Relaxed structures from a DFT study of Ru on Mo's site in MoS2 (R3m)

They can include metastable forms and reference structures, such as a clean host or a free molecule. Learned potentials proposed many of the starting structures, and made any amorphous part.

A periodic cell (Mo31RuS64, charge -1, atomic moments summing to 0.9 μB), relaxed in r2SCAN+rVV10:
96
Lattice="-12.7017 0 0 -6.3508 -11 0 -6.3508 -3.6667 12.3898" pbc="T T T"
Ru -6.277 -10.745 0.004
Mo -14.298 -8.261 0.003
Mo -11.106 -8.262 0.003
Mo -7.93 -8.211 0.002
Mo -4.767 -8.21 0.002
Mo -12.703 -5.535 0.002
Mo -9.518 -5.491 0.001
Mo -6.351 -5.477 0.001
Mo -3.176 -5.482 0.002
Mo -11.119 -2.858 0.002
Mo -14.27 -2.835 0.002
Mo -7.949 -2.747 0.001
Mo -4.751 -2.74 0.001
Mo -9.533 -0.012 0.002
Mo -6.353 -0.014 0.002
Mo -3.204 -0.006 0.003
S -11.191 -0.923 1.496
S -1.468 -0.875 1.47
S -15.888 -9.175 1.553
S -12.703 -9.176 1.551
S -9.51 -9.17 1.551
S -6.346 -9.051 1.602
S -14.299 -6.433 1.557
S -11.104 -6.435 1.557
S -7.937 -6.389 1.557
S -4.758 -6.382 1.557
S -12.701 -3.719 1.561
S -9.518 -3.673 1.576
S -3.172 -3.657 1.572
S -6.349 -3.648 1.552
S -7.954 -0.919 1.558
S -4.76 -0.922 1.569
S -19.049 -10.993 4.636
S -15.877 -10.996 4.636
S -12.699 -10.996 4.636
S -9.52 -10.996 4.634
S -17.461 -8.243 4.641
S -14.287 -8.243 4.638
S -11.11 -8.243 4.638
S -7.937 -8.243 4.641
S -15.874 -5.494 4.64
S -12.698 -5.495 4.638
S -9.523 -5.494 4.641
S -6.348 -5.494 4.639
S -14.285 -2.742 4.636
S -11.111 -2.744 4.638
S -7.935 -2.744 4.639
S -4.761 -2.745 4.639
Mo -19.049 -12.825 6.193
Mo -15.874 -12.828 6.192
Mo -12.698 -12.828 6.194
Mo -9.523 -12.828 6.191
Mo -17.463 -10.078 6.193
Mo -14.287 -10.078 6.19
Mo -11.11 -10.078 6.189
Mo -7.934 -10.079 6.192
Mo -15.874 -7.326 6.196
Mo -12.698 -7.328 6.192
Mo -9.524 -7.326 6.197
Mo -6.348 -7.327 6.194
Mo -14.286 -4.577 6.192
Mo -11.111 -4.577 6.194
Mo -7.934 -4.577 6.194
Mo -4.761 -4.577 6.194
S -19.05 -10.994 7.749
S -15.873 -10.994 7.746
S -12.698 -10.991 7.745
S -9.524 -10.995 7.746
S -17.461 -8.245 7.749
S -14.285 -8.245 7.747
S -11.112 -8.246 7.747
S -7.936 -8.246 7.749
S -12.7 -5.494 7.748
S -14.286 -2.743 7.747
S -11.111 -2.743 7.749
S -15.875 -5.492 7.751
S -9.522 -5.491 7.753
S -6.348 -5.495 7.75
S -7.935 -2.744 7.75
S -4.76 -2.744 7.75
S -22.239 -12.842 10.842
S -19.054 -12.842 10.844
S -15.861 -12.837 10.844
S -12.696 -12.72 10.794
S -20.65 -10.1 10.838
S -17.455 -10.102 10.838
S -14.288 -10.056 10.835
S -11.109 -10.05 10.836
S -19.052 -7.386 10.833
S -15.87 -7.339 10.817
S -12.7 -7.314 10.84
S -9.521 -7.324 10.821
S -14.305 -4.585 10.836
S -11.11 -4.587 10.825
S -17.542 -4.59 10.901
S -7.819 -4.541 10.928

A periodic cell (Mo31RuS64, charge +1, atomic moments summing to 0.9 μB), relaxed in r2SCAN+rVV10:
96
Lattice="-12.7017 0 0 -6.3508 -11 0 -6.3508 -3.6667 12.3898" pbc="T T T"
Mo -12.702 -10.998 -0.001
Mo -14.299 -8.259 -0.001
Mo -11.107 -8.259 -0.001
Mo -15.876 -5.504 -0.001
Mo -12.703 -5.525 -0.001
Mo -9.53 -5.5 -0.001
Mo -6.351 -5.489 -0.001
Mo -14.286 -2.805 -0.001
Mo -11.119 -2.803 -0.001
Mo -4.756 -2.75 -0.001
Mo -7.946 -2.749 -0.001
S -11.173 -0.911 1.515
S -1.526 -0.911 1.515
S -15.889 -9.174 1.554
S -12.702 -9.171 1.554
S -9.515 -9.173 1.553
S -6.35 -9.118 1.564
S -14.293 -6.432 1.557
S -11.111 -6.431 1.557
S -7.94 -6.402 1.556
S -4.763 -6.401 1.559
S -12.701 -3.7 1.559
S -9.525 -3.67 1.564
S -6.351 -3.658 1.555
S -3.178 -3.672 1.565
S -7.95 -0.918 1.554
S -4.751 -0.918 1.553
S -19.052 -10.999 4.644
S -15.878 -11.001 4.641
S -12.701 -11.001 4.642
S -9.524 -11.001 4.641
S -17.464 -8.249 4.644
S -14.29 -8.25 4.643
S -11.113 -8.25 4.643
S -7.938 -8.249 4.644
S -15.877 -5.5 4.644
S -12.701 -5.5 4.644
S -9.526 -5.5 4.644
S -6.351 -5.5 4.643
S -7.938 -2.751 4.643
S -4.763 -2.751 4.643
S -14.289 -2.749 4.642
S -11.114 -2.749 4.642
Mo -19.053 -12.832 6.196
Mo -17.465 -10.083 6.196
Mo -14.29 -10.083 6.194
Mo -11.114 -10.083 6.194
Mo -7.939 -10.083 6.196
Mo -15.877 -7.333 6.197
Mo -12.702 -7.333 6.196
Mo -9.527 -7.333 6.197
Mo -6.351 -7.334 6.196
Mo -14.29 -4.582 6.197
Mo -11.114 -4.583 6.196
Mo -7.938 -4.583 6.196
Mo -4.764 -4.583 6.196
Mo -9.527 -1.833 6.195
Mo -6.351 -1.834 6.196
Mo -3.176 -1.833 6.195
S -19.052 -10.999 7.75
S -15.877 -11 7.749
S -12.702 -11 7.749
S -9.526 -11 7.749
S -14.289 -8.251 7.75
S -11.114 -8.251 7.749
S -6.351 -5.502 7.75
S -7.939 -2.75 7.749
S -4.763 -2.75 7.749
S -17.465 -8.251 7.75
S -7.939 -8.251 7.751
S -15.879 -5.499 7.752
S -12.702 -5.5 7.75
S -9.525 -5.499 7.752
S -14.289 -2.749 7.75
S -11.114 -2.749 7.75
S -22.239 -12.841 10.834
S -19.053 -12.838 10.835
S -15.866 -12.84 10.834
S -12.701 -12.785 10.823
S -20.643 -10.098 10.832
S -17.462 -10.097 10.833
S -14.291 -10.068 10.833
S -11.113 -10.067 10.829
S -19.052 -7.367 10.83
S -15.875 -7.338 10.826
S -12.701 -7.325 10.834
S -9.527 -7.34 10.825
S -14.3 -4.585 10.835
S -11.102 -4.585 10.836
S -17.522 -4.579 10.874
S -7.878 -4.579 10.874
Ru -12.698 -14.53 12.388
Mo -14.277 -11.897 12.388
Mo -11.125 -11.894 12.388
Mo -15.891 -3.675 12.388
Mo -9.51 -3.676 12.388

A periodic cell (Mo15RuS32, charge -2), relaxed in r2SCAN+rVV10:
48
Lattice="6.3508 -3.6667 -6.1949 0 7.3333 -6.1949 6.3508 3.6667 6.1949" pbc="T T T"
S 1.795 6.308 -7.923
S 3.199 3.647 -7.759
S 6.386 3.647 -7.764
S 9.56 3.713 -7.698
S 7.982 6.416 -7.727
S 11.243 6.558 -7.503
Mo 3.27 7.266 -6.282
Mo 7.905 -0.907 -6.235
Mo 3.198 1.838 -6.198
Mo 6.352 1.823 -6.204
Mo 9.525 1.84 -6.184
Mo 1.641 4.616 -6.217
Mo 4.804 4.574 -6.221
Mo 7.93 4.582 -6.172
Mo 11.092 4.655 -6.094
Mo 9.453 7.365 -6.09
S 6.285 -1.934 -4.755
S 3.206 3.679 -4.661
S 1.684 6.437 -4.704
S 4.797 6.401 -4.663
S 4.773 0.929 -4.619
S 7.932 0.887 -4.65
S 6.348 3.646 -4.64
S 9.498 3.651 -4.607
S 7.874 6.404 -4.594
S 10.868 6.357 -4.409
S 4.867 -0.952 -1.616
S 3.191 1.849 -1.586
S 6.359 1.849 -1.563
S 12.672 1.876 -1.587
S 1.599 4.605 -1.569
S 11.111 4.59 -1.58
S 9.491 1.824 -1.519
S 4.772 4.621 -1.547
S 7.927 4.609 -1.538
S 6.313 7.404 -1.51
Ru 0.5 0.077 -0.221
Mo 6.363 -0.005 -0.017
Mo 4.766 2.764 -0.022
Mo 7.915 2.77 0.018
Mo 11.032 2.803 0.006
Mo 6.348 5.544 0.018
S 3.168 1.805 1.487
S 6.321 1.838 1.549
S 9.497 1.882 1.588
S 4.765 4.588 1.556
S 7.937 4.619 1.565
S 6.379 7.399 1.57

A periodic cell (Mo15RuS32, charge +2), relaxed in HSE06:
48
Lattice="6.3508 -3.6667 -6.1949 0 7.3333 -6.1949 6.3508 3.6667 6.1949" pbc="T T T"
S 6.362 -1.843 -7.71
S 4.775 0.927 -7.726
S 7.954 0.927 -7.728
S 3.188 3.676 -7.726
S 6.363 3.675 -7.727
S 9.541 3.675 -7.727
Mo 4.777 -0.91 -6.195
Mo 3.182 1.838 -6.193
Mo 6.366 1.841 -6.191
Mo 1.6 4.596 -6.195
Mo 4.778 4.593 -6.192
Mo 7.952 4.592 -6.193
S 6.367 -1.848 -4.685
S 4.775 0.923 -4.659
S 7.957 0.922 -4.661
S 3.187 3.678 -4.659
S 6.365 3.675 -4.655
S 9.543 3.676 -4.661
S 1.586 6.441 -4.683
S 4.78 6.427 -4.655
S 7.95 6.425 -4.655
S 11.144 6.438 -4.684
S 1.588 -0.897 -1.517
S 4.782 -0.909 -1.541
S 7.948 -0.91 -1.541
S 11.143 -0.896 -1.513
S 3.193 1.845 -1.543
S 6.367 1.847 -1.544
S 9.538 1.844 -1.541
S 4.781 4.591 -1.541
S 7.952 4.591 -1.54
S 6.365 7.339 -1.54
Ru 0.014 0.008 -0.004
Mo 3.194 0.008 -0.004
Mo 6.366 0.019 -0.002
Mo 9.536 0.007 -0.002
Mo 1.604 2.756 -0.003
Mo 4.781 2.757 -0.004
Mo 7.952 2.757 -0.002
Mo 3.199 5.504 0
Mo 6.367 5.506 -0.003
Mo 4.78 8.261 -0.001
S 3.194 1.845 1.537
S 6.366 1.846 1.538
S 9.537 1.843 1.54
S 4.783 4.589 1.537
S 7.949 4.59 1.538
S 6.365 7.337 1.539

A periodic cell (Mo15RuS32, charge +1, net moment 1 μB), relaxed in HSE06:
48
Lattice="6.3508 -3.6667 -6.1949 0 7.3333 -6.1949 6.3508 3.6667 6.1949" pbc="T T T"
S 6.352 -1.781 -7.716
S 4.761 0.937 -7.714
S 7.942 0.936 -7.714
S 3.179 3.661 -7.723
S 6.351 3.678 -7.712
S 9.524 3.662 -7.723
S 4.752 6.416 -7.715
S 7.951 6.416 -7.715
Ru 6.352 -3.531 -6.178
Mo 4.776 -0.892 -6.179
Mo 7.929 -0.893 -6.179
Mo 3.173 1.834 -6.178
Mo 6.352 1.847 -6.177
Mo 9.532 1.834 -6.178
Mo 4.757 4.585 -6.177
Mo 7.947 4.585 -6.177
Mo 3.163 7.322 -6.178
Mo 6.352 7.327 -6.178
Mo 9.542 7.321 -6.179
S 1.525 6.422 -4.688
S 11.179 6.422 -4.688
S 6.352 -1.781 -4.641
S 4.762 0.934 -4.641
S 7.943 0.934 -4.641
S 3.179 3.662 -4.632
S 6.352 3.678 -4.64
S 9.525 3.662 -4.632
S 4.752 6.416 -4.64
S 7.952 6.415 -4.641
S 3.164 1.826 -1.518
S 6.352 1.826 -1.519
S 9.539 1.827 -1.518
S 4.76 4.567 -1.52
S 7.943 4.567 -1.52
S 6.352 7.297 -1.522
S 4.826 10.089 -1.474
S 7.877 10.088 -1.473
Mo 4.758 2.736 0.016
Mo 7.947 2.736 0.016
Mo 6.352 5.472 0.017
Mo 4.767 8.195 0.016
Mo 7.938 8.194 0.017
S 3.165 1.827 1.553
S 6.352 1.825 1.551
S 9.539 1.826 1.553
S 4.76 4.566 1.554
S 7.944 4.565 1.554
S 6.352 7.298 1.556

A periodic cell (Mo15RuS32), relaxed in HSE06:
48
Lattice="6.3508 -3.6667 -6.1949 0 7.3333 -6.1949 6.3508 3.6667 6.1949" pbc="T T T"
S 6.352 -1.717 -7.741
S 4.761 0.954 -7.717
S 7.942 0.954 -7.717
S 3.175 3.659 -7.732
S 6.351 3.694 -7.709
S 9.528 3.66 -7.733
S 4.734 6.419 -7.711
S 7.968 6.419 -7.712
Ru 6.352 -3.404 -6.176
Mo 4.781 -0.871 -6.18
Mo 7.924 -0.871 -6.18
Mo 3.179 1.841 -6.179
Mo 9.526 1.842 -6.179
Mo 6.352 1.86 -6.18
Mo 4.745 4.591 -6.178
Mo 7.96 4.591 -6.179
Mo 3.143 7.316 -6.175
Mo 6.352 7.32 -6.178
Mo 9.561 7.316 -6.177
S 1.464 6.413 -4.72
S 11.239 6.413 -4.719
S 6.352 -1.71 -4.616
S 4.763 0.951 -4.642
S 7.942 0.952 -4.643
S 3.176 3.658 -4.625
S 6.352 3.692 -4.647
S 9.529 3.659 -4.625
S 4.737 6.417 -4.641
S 7.968 6.417 -4.642
S 3.152 1.817 -1.515
S 6.351 1.816 -1.514
S 9.551 1.817 -1.516
S 4.752 4.55 -1.516
S 7.951 4.55 -1.516
S 6.352 7.249 -1.528
S 4.887 10.082 -1.439
S 7.816 10.082 -1.438
Mo 4.751 2.723 0.017
Mo 7.954 2.723 0.017
Mo 6.352 5.443 0.019
Mo 4.791 8.134 0.016
Mo 7.914 8.134 0.016
S 6.352 1.815 1.548
S 3.153 1.82 1.552
S 9.552 1.819 1.551
S 4.75 4.548 1.552
S 7.955 4.548 1.552
S 6.352 7.251 1.562

A periodic cell (Mo15RuS32, charge -1, net moment 1 μB), relaxed in HSE06:
48
Lattice="6.3508 -3.6667 -6.1949 0 7.3333 -6.1949 6.3508 3.6667 6.1949" pbc="T T T"
S 6.356 -1.714 -7.76
S 4.762 0.947 -7.739
S 7.943 0.949 -7.733
S 6.349 3.682 -7.73
S 4.743 6.41 -7.736
S 7.937 6.406 -7.745
Ru 6.446 -3.415 -6.197
Mo 4.771 -0.865 -6.199
Mo 7.941 -0.873 -6.197
Mo 3.186 1.839 -6.199
Mo 9.525 1.848 -6.198
Mo 6.348 1.851 -6.2
Mo 4.748 4.584 -6.199
Mo 7.946 4.585 -6.198
Mo 3.169 7.311 -6.196
Mo 6.34 7.312 -6.198
Mo 9.486 7.317 -6.195
S 11.249 6.459 -4.763
S 4.763 0.945 -4.66
S 7.943 0.95 -4.662
S 6.348 3.68 -4.667
S 1.51 6.398 -4.729
S 4.744 6.406 -4.657
S 6.355 -1.71 -4.634
S 3.185 3.651 -4.643
S 9.528 3.67 -4.648
S 7.935 6.403 -4.647
S 3.175 7.337 -1.554
S 9.536 7.316 -1.561
S 3.163 1.818 -1.532
S 6.348 1.817 -1.531
S 9.545 1.829 -1.528
S 4.752 4.561 -1.534
S 7.947 4.557 -1.533
S 6.35 7.273 -1.542
S 7.862 10.067 -1.471
S 4.896 10.128 -1.434
Mo 4.754 2.732 -0.002
Mo 7.944 2.727 -0.001
Mo 6.35 5.459 -0.001
Mo 7.939 8.132 -0.005
Mo 4.781 8.159 -0.005
S 3.165 1.818 1.532
S 6.348 1.815 1.527
S 9.546 1.83 1.527
S 4.75 4.56 1.532
S 7.95 4.556 1.531
S 6.351 7.276 1.535

A periodic cell (Mo15RuS32, charge -4), relaxed in HSE06:
48
Lattice="6.3508 -3.6667 -6.1949 0 7.3333 -6.1949 6.3508 3.6667 6.1949" pbc="T T T"
S 6.291 -1.766 -7.706
S 4.763 0.943 -7.743
S 7.924 0.907 -7.723
S 6.361 3.677 -7.694
S 1.602 6.313 -7.665
S 4.771 6.403 -7.721
S 7.946 6.413 -7.732
S 11.27 6.5 -7.561
Mo 7.906 -0.896 -6.175
Mo 6.347 1.824 -6.185
Mo 9.481 1.846 -6.18
Mo 3.224 1.859 -6.183
Mo 1.786 4.415 -6.179
Mo 4.716 4.548 -6.181
Mo 10.949 4.521 -6.179
Mo 7.999 4.572 -6.181
Mo 3.205 7.288 -6.169
Mo 6.358 7.297 -6.181
S 11.271 6.499 -4.788
S 6.361 3.674 -4.672
S 1.603 6.306 -4.684
S 6.291 -1.757 -4.646
S 4.769 0.944 -4.627
S 7.921 0.915 -4.638
S 9.483 3.635 -4.57
S 4.781 6.398 -4.63
S 7.944 6.41 -4.625
S 3.25 3.604 -4.542
S 3.133 7.298 -1.595
S 9.597 7.268 -1.628
S 3.139 1.805 -1.505
S 6.32 1.82 -1.504
S 9.481 1.854 -1.516
S 4.737 4.584 -1.507
S 7.926 4.604 -1.505
S 6.335 7.376 -1.458
Mo 9.472 0.047 0.021
Ru 0.259 0.171 0.018
Mo 4.729 2.742 0.018
Mo 7.905 2.758 0.019
Mo 11.015 2.838 0.012
Mo 6.325 5.511 0.021
S 6.321 1.818 1.539
S 4.735 4.584 1.545
S 7.932 4.604 1.543
S 6.335 7.38 1.493
S 3.143 1.812 1.553
S 9.486 1.857 1.555

A periodic cell (Mo15RuS32, charge -3, net moment 1 μB), relaxed in HSE06:
48
Lattice="6.3508 -3.6667 -6.1949 0 7.3333 -6.1949 6.3508 3.6667 6.1949" pbc="T T T"
S 1.776 6.3 -7.876
S 6.314 -1.701 -7.798
S 4.75 0.966 -7.759
S 7.944 0.974 -7.759
S 4.858 6.379 -7.782
S 3.196 3.653 -7.739
S 6.378 3.667 -7.74
S 9.548 3.7 -7.689
S 7.981 6.408 -7.704
S 11.288 6.541 -7.463
Mo 3.272 7.257 -6.271
Mo 7.901 -0.854 -6.248
Mo 6.35 1.845 -6.205
Mo 9.512 1.836 -6.186
Mo 3.195 1.856 -6.194
Mo 1.636 4.56 -6.207
Mo 4.795 4.575 -6.211
Mo 7.93 4.578 -6.169
Mo 6.361 7.317 -6.202
Mo 11.085 4.583 -6.09
Mo 9.472 7.33 -6.096
S 6.291 -1.86 -4.785
S 7.923 0.909 -4.665
S 3.203 3.675 -4.66
S 6.345 3.655 -4.654
S 1.65 6.415 -4.743
S 4.79 6.4 -4.67
S 4.767 0.953 -4.641
S 9.486 3.63 -4.617
S 7.883 6.397 -4.616
S 10.921 6.333 -4.462
S 3.18 1.841 -1.555
S 6.357 1.835 -1.532
S 9.502 1.801 -1.496
S 4.762 4.602 -1.524
S 7.929 4.596 -1.51
S 6.319 7.369 -1.488
Ru 0.555 0.211 -0.242
Mo 4.76 2.752 -0.015
Mo 7.924 2.752 0.016
Mo 11.041 2.851 -0.016
Mo 6.34 5.513 0.02
S 3.147 1.806 1.464
S 6.325 1.828 1.53
S 9.524 1.862 1.549
S 4.75 4.571 1.538
S 7.939 4.597 1.541
S 6.384 7.358 1.553

A periodic cell (Mo15RuS32, charge -2, net moment 2 μB), relaxed in HSE06:
48
Lattice="6.3508 -3.6667 -6.1949 0 7.3333 -6.1949 6.3508 3.6667 6.1949" pbc="T T T"
S 4.758 0.947 -7.758
S 1.742 6.353 -7.806
S 4.825 6.399 -7.752
S 7.935 0.927 -7.742
S 3.208 3.66 -7.74
S 6.374 3.663 -7.737
S 9.528 3.68 -7.723
S 7.959 6.417 -7.73
Mo 7.917 -0.894 -6.21
Mo 6.351 1.832 -6.202
Mo 9.511 1.836 -6.192
Mo 3.195 1.851 -6.201
Mo 1.65 4.577 -6.201
Mo 4.795 4.576 -6.203
Mo 7.942 4.587 -6.187
Mo 11.08 4.579 -6.157
Mo 3.251 7.3 -6.218
Mo 6.364 7.324 -6.198
S 6.299 -1.847 -4.723
S 7.925 0.909 -4.66
S 3.21 3.664 -4.664
S 6.362 3.657 -4.66
S 1.7 6.376 -4.657
S 4.803 6.402 -4.658
S 4.764 0.946 -4.644
S 9.504 3.658 -4.636
S 7.929 6.413 -4.637
S 11.104 6.442 -4.641
S 3.171 1.84 -1.536
S 6.343 1.838 -1.532
S 9.492 1.846 -1.524
S 12.661 1.847 -1.513
S 4.757 4.6 -1.528
S 7.929 4.607 -1.527
S 6.348 7.373 -1.511
S 11.224 -0.821 -1.397
Ru 0.401 0.048 -0.086
Mo 9.47 0.039 0.031
Mo 4.756 2.757 -0.004
Mo 7.917 2.767 0.004
Mo 11.033 2.829 -0.006
Mo 6.343 5.521 0.005
S 3.164 1.828 1.51
S 6.334 1.837 1.531
S 9.499 1.865 1.538
S 4.755 4.591 1.533
S 7.936 4.609 1.532
S 6.373 7.366 1.531

A periodic cell (Mo15RuS32, net moment 2 μB), relaxed in HSE06:
48
Lattice="6.3508 -3.6667 -6.1949 0 7.3333 -6.1949 6.3508 3.6667 6.1949" pbc="T T T"
S 6.371 -1.796 -7.715
S 4.768 0.928 -7.732
S 7.949 0.938 -7.741
S 3.181 3.673 -7.742
S 6.351 3.667 -7.73
S 4.771 6.413 -7.744
S 7.944 6.408 -7.735
S 11.106 6.389 -7.721
Mo 4.782 -0.897 -6.195
Mo 3.186 1.84 -6.197
Mo 6.361 1.836 -6.198
Mo 4.765 4.587 -6.199
Mo 7.943 4.577 -6.199
Mo 6.364 7.321 -6.198
Mo 9.529 7.309 -6.198
S 6.373 -1.798 -4.677
S 4.768 0.929 -4.66
S 7.95 0.936 -4.654
S 3.18 3.674 -4.654
S 6.352 3.667 -4.664
S 9.521 3.655 -4.655
S 4.772 6.411 -4.652
S 7.944 6.406 -4.66
S 11.108 6.388 -4.677
S 1.503 6.475 -4.739
S 1.504 -0.857 -1.463
S 6.37 1.828 -1.532
S 9.546 1.825 -1.533
S 3.191 1.85 -1.537
S 4.776 4.578 -1.536
S 7.955 4.577 -1.535
S 3.167 7.32 -1.548
S 6.354 7.318 -1.538
Mo 3.227 0.014 -0.003
Ru 12.567 0.082 -0.004
Mo 4.784 2.748 -0.001
Mo 7.959 2.744 -0.002
Mo 1.628 2.795 -0.003
Mo 3.18 5.499 -0.003
Mo 6.365 5.486 -0.002
Mo 4.753 8.197 -0.005
Mo 7.945 8.217 -0.004
S 3.19 1.849 1.534
S 6.371 1.825 1.53
S 9.545 1.824 1.533
S 4.776 4.579 1.534
S 7.956 4.577 1.533
S 6.354 7.319 1.532

A periodic cell (Mo15RuS32, charge -1, net moment 3 μB), relaxed in HSE06:
48
Lattice="6.3508 -3.6667 -6.1949 0 7.3333 -6.1949 6.3508 3.6667 6.1949" pbc="T T T"
S 6.351 -1.829 -7.688
S 4.766 0.922 -7.722
S 7.936 0.922 -7.722
S 3.189 3.663 -7.722
S 6.351 3.661 -7.719
S 9.514 3.664 -7.722
S 1.581 6.421 -7.68
S 4.775 6.409 -7.724
S 7.928 6.408 -7.725
S 11.124 6.422 -7.679
Ru 6.354 -3.642 -6.18
Mo 4.737 -0.89 -6.177
Mo 3.191 1.84 -6.179
Mo 6.352 1.831 -6.18
Mo 9.514 1.84 -6.178
Mo 1.61 4.545 -6.177
Mo 11.095 4.545 -6.177
Mo 4.771 4.577 -6.18
Mo 7.934 4.577 -6.18
Mo 3.223 7.342 -6.178
Mo 6.353 7.322 -6.179
Mo 9.481 7.341 -6.179
S 6.352 -1.831 -4.666
S 1.581 6.421 -4.674
S 11.124 6.422 -4.674
S 4.77 0.923 -4.634
S 7.934 0.922 -4.635
S 3.192 3.664 -4.634
S 6.352 3.663 -4.642
S 9.512 3.664 -4.634
S 4.776 6.407 -4.634
S 7.929 6.407 -4.633
S 3.183 1.839 -1.517
S 6.351 1.833 -1.519
S 9.52 1.839 -1.517
S 4.762 4.587 -1.515
S 7.94 4.587 -1.515
S 6.352 7.335 -1.515
Mo 4.771 2.749 0.017
Mo 7.934 2.749 0.018
Mo 1.617 2.776 0.017
Mo 6.352 5.498 0.019
S 3.185 1.837 1.553
S 6.352 1.832 1.553
S 9.519 1.837 1.553
S 4.761 4.586 1.552
S 7.943 4.586 1.552
S 6.352 7.336 1.553

A periodic cell (Mo15RuS32, charge +2), relaxed in DD-RSH-CAM:
48
Lattice="6.3508 -3.6667 -6.1949 0 7.3333 -6.1949 6.3508 3.6667 6.1949" pbc="T T T"
S 6.362 -1.843 -7.71
S 4.775 0.927 -7.725
S 7.954 0.928 -7.727
S 3.188 3.676 -7.725
S 6.363 3.675 -7.727
S 9.541 3.675 -7.727
Mo 4.777 -0.91 -6.195
Mo 3.182 1.838 -6.193
Mo 6.366 1.841 -6.191
Mo 1.6 4.596 -6.195
Mo 4.778 4.593 -6.192
Mo 7.953 4.592 -6.193
S 6.367 -1.848 -4.685
S 4.775 0.923 -4.659
S 7.957 0.922 -4.661
S 3.187 3.678 -4.66
S 6.365 3.675 -4.655
S 9.543 3.676 -4.661
S 1.586 6.441 -4.684
S 4.78 6.427 -4.656
S 7.95 6.425 -4.655
S 11.144 6.438 -4.684
S 1.588 -0.897 -1.517
S 4.782 -0.909 -1.541
S 7.948 -0.91 -1.541
S 11.143 -0.896 -1.513
S 3.193 1.845 -1.543
S 6.367 1.847 -1.544
S 9.538 1.844 -1.54
S 4.781 4.591 -1.541
S 7.951 4.591 -1.539
S 6.365 7.339 -1.54
Ru 0.014 0.008 -0.004
Mo 3.194 0.008 -0.004
Mo 6.366 0.019 -0.002
Mo 9.536 0.007 -0.002
Mo 1.604 2.756 -0.003
Mo 4.781 2.757 -0.004
Mo 7.952 2.757 -0.002
Mo 3.199 5.504 0
Mo 6.367 5.506 -0.003
Mo 4.78 8.261 -0.001
S 3.194 1.845 1.536
S 6.366 1.846 1.538
S 9.537 1.843 1.54
S 4.783 4.589 1.536
S 7.949 4.59 1.538
S 6.365 7.337 1.539

A periodic cell (Mo15RuS32, charge +1, net moment 1 μB), relaxed in DD-RSH-CAM:
48
Lattice="6.3508 -3.6667 -6.1949 0 7.3333 -6.1949 6.3508 3.6667 6.1949" pbc="T T T"
S 6.351 -1.792 -7.715
S 4.761 0.932 -7.712
S 7.942 0.932 -7.712
S 3.177 3.663 -7.72
S 6.351 3.676 -7.71
S 9.526 3.664 -7.721
S 4.753 6.417 -7.713
S 7.95 6.417 -7.714
Ru 6.353 -3.546 -6.178
Mo 4.77 -0.9 -6.18
Mo 7.935 -0.9 -6.18
Mo 3.172 1.836 -6.177
Mo 6.352 1.843 -6.177
Mo 9.533 1.836 -6.177
Mo 4.757 4.585 -6.177
Mo 7.948 4.585 -6.177
Mo 3.163 7.329 -6.178
Mo 6.352 7.334 -6.178
Mo 9.541 7.329 -6.179
S 1.528 6.423 -4.685
S 11.175 6.423 -4.685
S 6.352 -1.791 -4.644
S 4.762 0.929 -4.643
S 7.943 0.929 -4.644
S 3.178 3.663 -4.633
S 6.352 3.676 -4.642
S 9.527 3.664 -4.634
S 4.753 6.417 -4.642
S 7.951 6.417 -4.642
S 3.168 1.829 -1.521
S 6.351 1.831 -1.52
S 9.535 1.829 -1.521
S 4.761 4.57 -1.52
S 7.942 4.57 -1.52
S 6.352 7.298 -1.524
S 4.823 10.088 -1.475
S 7.88 10.088 -1.475
Mo 4.76 2.739 0.016
Mo 7.945 2.739 0.016
Mo 6.352 5.475 0.018
Mo 4.772 8.195 0.017
Mo 7.933 8.195 0.017
S 3.17 1.83 1.554
S 6.352 1.829 1.552
S 9.534 1.83 1.554
S 4.761 4.568 1.554
S 7.943 4.568 1.554
S 6.352 7.298 1.56

A periodic cell (Mo15RuS32), relaxed in DD-RSH-CAM:
48
Lattice="6.3508 -3.6667 -6.1949 0 7.3333 -6.1949 6.3508 3.6667 6.1949" pbc="T T T"
S 6.352 -1.718 -7.738
S 4.761 0.953 -7.716
S 7.943 0.953 -7.715
S 3.175 3.66 -7.733
S 6.351 3.694 -7.709
S 9.527 3.66 -7.733
S 4.734 6.419 -7.711
S 7.968 6.419 -7.712
Ru 6.352 -3.409 -6.176
Mo 4.779 -0.872 -6.18
Mo 7.926 -0.872 -6.18
Mo 3.178 1.842 -6.179
Mo 9.527 1.843 -6.179
Mo 6.352 1.86 -6.18
Mo 4.745 4.59 -6.178
Mo 7.96 4.591 -6.179
Mo 3.144 7.317 -6.175
Mo 6.352 7.32 -6.178
Mo 9.56 7.317 -6.177
S 1.465 6.413 -4.72
S 11.237 6.413 -4.719
S 6.352 -1.711 -4.619
S 4.762 0.951 -4.644
S 7.943 0.951 -4.644
S 3.176 3.658 -4.624
S 6.352 3.691 -4.647
S 9.528 3.66 -4.625
S 4.737 6.416 -4.642
S 7.967 6.416 -4.642
S 3.153 1.817 -1.516
S 6.351 1.817 -1.514
S 9.55 1.818 -1.517
S 4.753 4.551 -1.516
S 7.951 4.551 -1.516
S 6.352 7.251 -1.527
S 4.886 10.082 -1.438
S 7.817 10.081 -1.438
Mo 4.751 2.724 0.017
Mo 7.954 2.724 0.017
Mo 6.352 5.444 0.019
Mo 4.789 8.135 0.016
Mo 7.916 8.134 0.017
S 6.352 1.815 1.547
S 3.154 1.82 1.552
S 9.551 1.819 1.552
S 4.75 4.548 1.552
S 7.955 4.548 1.552
S 6.352 7.252 1.562
